Relaxed structures: Ag3PSe4

One point defect at a time was put into Ag3PSe4: P vacancy; O interstitial. The perfect cell has 32 atoms. Its lattice was held, and the atoms relaxed.

Ag3PSe4 (P-43n), relaxed in r2SCAN:
{"group": "P-43n", "cell": {"a": 7.258}, "sites": [["Ag", "6c", 0, 0.25, 0.5], ["P", "2a", 0, 0, 0], ["Se", "8e", 0.1773, 0.1773, 0.1773]]}

Ag3PSe4 (P-43n), relaxed in PBEsol:
{"group": "P-43n", "cell": {"a": 7.15}, "sites": [["Ag", "6c", 0, 0.25, 0.5], ["P", "2a", 0, 0, 0], ["Se", "8e", 0.1809, 0.1809, 0.1809]]}

Ag3PSe4 (P-43n), relaxed in r2SCAN+D4:
{"group": "P-43n", "cell": {"a": 7.218}, "sites": [["Ag", "6c", 0, 0.25, 0.5], ["P", "2a", 0, 0, 0], ["Se", "8e", 0.1779, 0.1779, 0.1779]]}

A neutral P vacancy in Ag3PSe4 (P-43n), 32-atom cell, spin-polarized, relaxed in r2SCAN (doubtful: the cell's symmetry or starting geometry may have kept it from a lower structure):
{"group": "F23", "cell": {"a": 14.517}, "sites": [["Ag", "48h", 0.0045, 0.2436, 0.8909], ["P", "4b", 0, 0, 0.5], ["P", "4c", 0.25, 0.25, 0.25], ["P", "4d", 0.25, 0.25, 0.75], ["Se", "16e", 0.0846, 0.0846, 0.9154], ["Se", "16e", 0.0892, 0.0892, 0.4108], ["Se", "16e", 0.1606, 0.1606, 0.1606], ["Se", "16e", 0.1609, 0.1609, 0.6609]]}

A neutral P vacancy in Ag3PSe4 (P-43n), 32-atom cell, spin-polarized, relaxed in PBEsol (doubtful):
{"group": "F23", "cell": {"a": 14.3}, "sites": [["Ag", "48h", 0.0051, 0.2435, 0.8894], ["P", "4b", 0, 0, 0.5], ["P", "4c", 0.25, 0.25, 0.25], ["P", "4d", 0.25, 0.25, 0.75], ["Se", "16e", 0.0824, 0.0824, 0.9176], ["Se", "16e", 0.0912, 0.0912, 0.4088], ["Se", "16e", 0.1584, 0.1584, 0.1584], ["Se", "16e", 0.1586, 0.1586, 0.6586]]}

A neutral P vacancy in Ag3PSe4 (P-43n), 32-atom cell, spin-polarized, relaxed in r2SCAN+D4 (doubtful: the cell's symmetry or starting geometry may have kept it from a lower structure):
{"group": "F23", "cell": {"a": 14.437}, "sites": [["Ag", "48h", 0.0045, 0.2436, 0.8903], ["P", "4b", 0, 0, 0.5], ["P", "4c", 0.25, 0.25, 0.25], ["P", "4d", 0.25, 0.25, 0.75], ["Se", "16e", 0.0842, 0.0842, 0.9158], ["Se", "16e", 0.0896, 0.0896, 0.4104], ["Se", "16e", 0.1603, 0.1603, 0.1603], ["Se", "16e", 0.1606, 0.1606, 0.6606]]}

A neutral O interstitial in Ag3PSe4 (P-43n), 32-atom cell, relaxed in r2SCAN:
{"group": "I-4", "cell": {"a": 10.265, "c": 14.517}, "sites": [["Ag", "2a", 0, 0, 0], ["Ag", "2b", 0, 0, 0.5], ["Ag", "4e", 0, 0, 0.2855], ["Ag", "8g", 0.1004, 0.6051, 0.6359], ["Ag", "8g", 0.1091, 0.384, 0.378], ["O", "2d", 0, 0.5, 0.75], ["P", "8g", 0.238, 0.2585, 0.1203], ["Se", "8g", 0.0644, 0.2539, 0.2118], ["Se", "8g", 0.0718, 0.7355, 0.4774], ["Se", "8g", 0.073, 0.7557, 0.9578], ["Se", "8g", 0.0855, 0.229, 0.7083]]}

A neutral O interstitial in Ag3PSe4 (P-43n), 32-atom cell, relaxed in PBEsol:
{"group": "I-4", "cell": {"a": 10.112, "c": 14.3}, "sites": [["Ag", "2a", 0, 0, 0], ["Ag", "2b", 0, 0, 0.5], ["Ag", "4e", 0, 0, 0.284], ["Ag", "8g", 0.1019, 0.3932, 0.865], ["Ag", "8g", 0.1102, 0.3837, 0.3765], ["O", "2d", 0, 0.5, 0.75], ["P", "8g", 0.2381, 0.2595, 0.1201], ["Se", "8g", 0.0616, 0.251, 0.2148], ["Se", "8g", 0.0674, 0.7346, 0.4794], ["Se", "8g", 0.0711, 0.7561, 0.9612], ["Se", "8g", 0.08, 0.2316, 0.7081]]}

A neutral O interstitial in Ag3PSe4 (P-43n), 32-atom cell, relaxed in r2SCAN+D4:
{"group": "I-4", "cell": {"a": 10.208, "c": 14.437}, "sites": [["Ag", "2a", 0, 0, 0], ["Ag", "2b", 0, 0, 0.5], ["Ag", "4e", 0, 0, 0.2843], ["Ag", "8g", 0.1009, 0.6062, 0.6356], ["Ag", "8g", 0.1112, 0.3811, 0.3779], ["O", "2d", 0, 0.5, 0.75], ["P", "8g", 0.2379, 0.2581, 0.1205], ["Se", "8g", 0.0634, 0.2529, 0.2121], ["Se", "8g", 0.0717, 0.7365, 0.4777], ["Se", "8g", 0.0721, 0.7556, 0.9582], ["Se", "8g", 0.0857, 0.2295, 0.7095]]}
